Relaxed structures: CrIr3

In CrIr3, a fraction x of the Ir atoms was replaced by Ru. Every composition used one cell of 8 atoms with 6 of these sites, and the atoms and the lattice relaxed.

Cr2RuIr5 (I4/mmm), spin-polarized, relaxed in PBEsol:
{"group": "I4/mmm", "cell": {"a": 5.329, "c": 7.536}, "sites": [["Cr", "4c", 0, 0.5, 0], ["Ir", "2a", 0, 0, 0], ["Ir", "8f", 0.25, 0.25, 0.25], ["Ru", "2b", 0, 0, 0.5]]}

Cr2Ru3Ir3 (Fmmm), spin-polarized, relaxed in PBEsol:
{"group": "Fmmm", "cell": {"a": 7.493, "b": 7.498, "c": 7.512}, "sites": [["Cr", "8d", 0.25, 0, 0.25], ["Ir", "4a", 0, 0, 0], ["Ir", "8c", 0, 0.25, 0.25], ["Ru", "4b", 0, 0, 0.5], ["Ru", "8e", 0.25, 0.25, 0]]}

Cr2Ru5Ir (I4/mmm), not the ground state, relaxed in PBEsol (doubtful):
{"group": "I4/mmm", "cell": {"a": 5.275, "c": 7.476}, "sites": [["Cr", "4c", 0, 0.5, 0], ["Ir", "2b", 0, 0, 0.5], ["Ru", "2a", 0, 0, 0], ["Ru", "8f", 0.25, 0.25, 0.25]]}

CrRu3 (Pm-3m), relaxed in HSE06:
{"group": "Pm-3m", "cell": {"a": 3.716}, "sites": [["Cr", "1a", 0, 0, 0], ["Ru", "3c", 0, 0.5, 0.5]]}
